Relaxed structures: TaSiC2

In TaSiC2, one C atom in 16 (next to 3 Si and 1 Ta) was replaced by N or P. All runs used one cell of 32 atoms, in which the atoms and the lattice relaxed.

N substituting for C (next to 3 Si and 1 Ta) in TaSiC2 (P63mc), 1 in 16, relaxed in PBEsol (Quantum ESPRESSO):
{"group": "P3m1", "cell": {"a": 6.339, "c": 11.104}, "sites": [["C", "1b", "1/3", "2/3", 0.2392], ["C", "1c", "2/3", "1/3", 0.0142], ["C", "1c", "2/3", "1/3", 0.5139], ["C", "3d", 0.1639, 0.3278, 0.0156], ["C", "3d", 0.1665, 0.3329, 0.516], ["C", "3d", 0.3338, 0.1669, 0.2396], ["C", "3d", 0.5008, 0.0017, 0.7396], ["N", "1a", 0, 0, 0.7334], ["Si", "1c", "2/3", "1/3", 0.1888], ["Si", "1c", "2/3", "1/3", 0.6875], ["Si", "3d", 0.1665, 0.3329, 0.1897], ["Si", "3d", 0.1685, 0.337, 0.6862], ["Ta", "1a", 0, 0, 0.9314], ["Ta", "1b", "1/3", "2/3", 0.4336], ["Ta", "3d", 0.0023, 0.5011, 0.9353], ["Ta", "3d", 0.333, 0.1665, 0.4334]]}

P substituting for C (next to 3 Si and 1 Ta) in TaSiC2 (P63mc), 1 in 16, relaxed in PBEsol (Quantum ESPRESSO):
{"group": "P3m1", "cell": {"a": 6.423, "c": 11.189}, "sites": [["C", "1b", "1/3", "2/3", 0.2414], ["C", "1c", "2/3", "1/3", 0.0168], ["C", "1c", "2/3", "1/3", 0.5131], ["C", "3d", 0.0008, 0.5004, 0.7366], ["C", "3d", 0.1666, 0.3333, 0.5089], ["C", "3d", 0.1769, 0.3538, 0.0181], ["C", "3d", 0.3329, 0.1664, 0.2397], ["P", "1a", 0, 0, 0.7545], ["Si", "1c", "2/3", "1/3", 0.1893], ["Si", "1c", "2/3", "1/3", 0.6871], ["Si", "3d", 0.168, 0.3361, 0.1904], ["Si", "3d", 0.1832, 0.3663, 0.6772], ["Ta", "1a", 0, 0, 0.9682], ["Ta", "1b", "1/3", "2/3", 0.4319], ["Ta", "3d", 0.3354, 0.1677, 0.432], ["Ta", "3d", 0.5026, 0.0052, 0.9322]]}
